Relaxed structures: BiSbSe2Te

Sheets with different numbers of (0001) layers were taken from layered BiSbSe2Te, stacked as in the bulk. Each sheet stands free in vacuum, and its atoms and in-plane lattice relaxed.

BiSbSe2Te (R3m), relaxed in PBE+D3(BJ) (Quantum ESPRESSO):
{"group": "R3m", "cell": {"a": 4.17, "c": 28.685}, "sites": [["Bi", "3a", 0, 0, 0.5945], ["Sb", "3a", 0, 0, 0.4058], ["Se", "3a", 0, 0, 0.2066], ["Se", "3a", 0, 0, 0.7907], ["Te", "3a", 0, 0, 0.0024]]}

A sheet of BiSbSe2Te (R3m), 3 layers, relaxed in PBE+D3(BJ) (Quantum ESPRESSO):
15
Lattice="4.1521 0 0 -2.076 3.5958 0 0 0 39.3729" pbc="T T F"
Se 2.076 1.199 6.439
Sb 0 2.397 7.917
Te 0 0 9.949
Bi 2.076 1.199 12.092
Se 0 2.397 13.673
Se 0 0 16.069
Sb 2.076 1.199 17.557
Te 0 2.397 19.579
Bi 0 0 21.726
Se 2.076 1.199 23.303
Se 0 2.397 25.694
Sb 0 0 27.188
Te 2.076 1.199 29.205
Bi 0 2.397 31.363
Se 0 0 32.928
